Relaxed structures: Ti3Ga

The outermost plane of Ga on both faces of a (111) film of Ti3Ga was replaced by Al, Zn or Au. The film has 16 atoms in its cell. They relaxed, at the in-plane lattice that an earlier step gave it.

A (111) film of Ti3Ga, about 9 Å thick, relaxed in PBEsol:
16
Lattice="5.6166 0 0 -2.8083 4.8641 0 0 0 19.8719" pbc="T T F"
Ga 2.808 1.621 6.437
Ti 0 1.658 6.582
Ti -1.372 4.035 6.582
Ti 1.372 4.035 6.582
Ti 1.397 0.806 8.757
Ti 4.22 0.806 8.757
Ga 0 3.243 8.804
Ti 2.808 3.251 8.757
Ga 0 0 11.068
Ti -1.397 2.436 11.114
Ti 1.397 2.436 11.114
Ti 0 4.856 11.114
Ti 0 1.584 13.29
Ti -1.436 4.072 13.29
Ti 1.436 4.072 13.29
Ga 2.808 1.621 13.434

A (111) film of Ti3Ga, about 9 Å thick, relaxed in r2SCAN:
16
Lattice="5.6166 0 0 -2.8083 4.8641 0 0 0 19.8719" pbc="T T F"
Ga 2.808 1.621 6.409
Ti 0 1.646 6.521
Ti -1.383 4.041 6.521
Ti 1.383 4.041 6.521
Ti 1.394 0.805 8.743
Ti 4.223 0.805 8.743
Ti 2.808 3.255 8.743
Ga 0 3.243 8.774
Ga 0 0 11.098
Ti -1.394 2.438 11.129
Ti 1.394 2.438 11.129
Ti 0 4.852 11.129
Ti 0 1.597 13.351
Ti -1.425 4.066 13.351
Ti 1.425 4.066 13.351
Ga 2.808 1.621 13.463

A (111) film of Ti3Ga, about 9 Å thick, with Al for the outermost Ga, spin-polarized, relaxed in PBEsol:
16
Lattice="5.6166 0 0 -2.8083 4.8641 0 0 0 20.038" pbc="T T F"
Al 2.808 1.621 6.429
Ti 0 1.676 6.683
Ti -1.357 4.026 6.683
Ti 1.357 4.026 6.683
Ti 1.408 0.813 8.829
Ti 4.209 0.813 8.829
Ti 2.808 3.239 8.829
Ga 0 3.243 8.9
Ga 0 0 11.138
Ti 2.808 0.004 11.209
Ti 1.408 2.43 11.209
Ti 4.209 2.43 11.209
Ti 0 1.567 13.355
Ti -1.451 4.081 13.355
Ti 1.451 4.081 13.355
Al 2.808 1.621 13.609

A (111) film of Ti3Ga, about 9 Å thick, with Al for the outermost Ga, spin-polarized, relaxed in r2SCAN (doubtful):
16
Lattice="5.6166 0 0 -2.8083 4.8641 0 0 0 20.038" pbc="T T F"
Al 2.808 1.621 6.382
Ti 0 1.682 6.601
Ti -1.352 4.023 6.601
Ti 1.352 4.023 6.601
Ti 1.412 0.815 8.809
Ti 4.205 0.815 8.809
Ti 2.808 3.234 8.809
Ga 0 3.243 8.864
Ga 0 0 11.174
Ti 2.808 0.009 11.229
Ti 1.412 2.427 11.229
Ti 4.205 2.427 11.229
Ti 0 1.561 13.437
Ti -1.457 4.084 13.437
Ti 1.457 4.084 13.437
Al 2.808 1.621 13.656

A (111) film of Ti3Ga, about 9 Å thick, with Zn for the outermost Ga, spin-polarized, relaxed in PBEsol:
16
Lattice="5.6166 0 0 -2.8083 4.8641 0 0 0 20.038" pbc="T T F"
Zn 2.808 1.621 6.596
Ti 0 1.657 6.65
Ti -1.374 4.036 6.65
Ti 1.374 4.036 6.65
Ti 1.38 0.797 8.846
Ti 4.236 0.797 8.846
Ti 2.808 3.27 8.846
Ga 0 3.243 8.87
Ga 0 0 11.168
Ti -1.38 2.446 11.191
Ti 1.38 2.446 11.191
Ti 0 4.837 11.191
Ti 0 1.586 13.388
Zn 2.808 1.621 13.442
Ti -1.435 4.071 13.388
Ti 1.435 4.071 13.388

A (111) film of Ti3Ga, about 9 Å thick, with Zn for the outermost Ga, spin-polarized, relaxed in r2SCAN (doubtful):
16
Lattice="5.6166 0 0 -2.8083 4.8641 0 0 0 20.038" pbc="T T F"
Zn 2.808 1.621 6.551
Ti 0 1.661 6.569
Ti -1.37 4.034 6.569
Ti 1.37 4.034 6.569
Ti 1.376 0.795 8.832
Ti 4.24 0.795 8.832
Ga 0 3.243 8.829
Ti 2.808 3.275 8.832
Ga 0 0 11.209
Ti -1.376 2.448 11.206
Ti 1.376 2.448 11.206
Ti 0 4.832 11.206
Ti 0 1.582 13.469
Zn 2.808 1.621 13.487
Ti -1.439 4.073 13.469
Ti 1.439 4.073 13.469

A (111) film of Ti3Ga, about 9 Å thick, with Au for the outermost Ga, spin-polarized, relaxed in PBEsol:
16
Lattice="5.6166 0 0 -2.8083 4.8641 0 0 0 20.038" pbc="T T F"
Au 2.808 1.621 6.62
Ti 0 1.66 6.584
Ti -1.37 4.034 6.584
Ti 1.37 4.034 6.584
Ga 0 3.243 8.828
Ti 1.349 0.779 8.9
Ti 4.267 0.779 8.9
Ti 2.808 3.306 8.9
Ti -1.349 2.464 11.138
Ti 1.349 2.464 11.138
Ti 0 4.801 11.138
Ga 0 0 11.21
Au 2.808 1.621 13.418
Ti 0 1.582 13.454
Ti -1.438 4.073 13.454
Ti 1.438 4.073 13.454

A (111) film of Ti3Ga, about 9 Å thick, with Au for the outermost Ga, spin-polarized, relaxed in r2SCAN (doubtful):
16
Lattice="5.6166 0 0 -2.8083 4.8641 0 0 0 20.038" pbc="T T F"
Ti 0 1.657 6.492
Ti -1.373 4.036 6.492
Ti 1.373 4.036 6.492
Au 2.808 1.621 6.598
Ga 0 3.243 8.788
Ti 1.343 0.775 8.899
Ti 4.273 0.775 8.899
Ti 2.808 3.313 8.899
Ti -1.343 2.467 11.139
Ti 1.343 2.467 11.139
Ti 0 4.794 11.139
Ga 0 0 11.25
Au 2.808 1.621 13.44
Ti 0 1.586 13.546
Ti -1.435 4.071 13.546
Ti 1.435 4.071 13.546
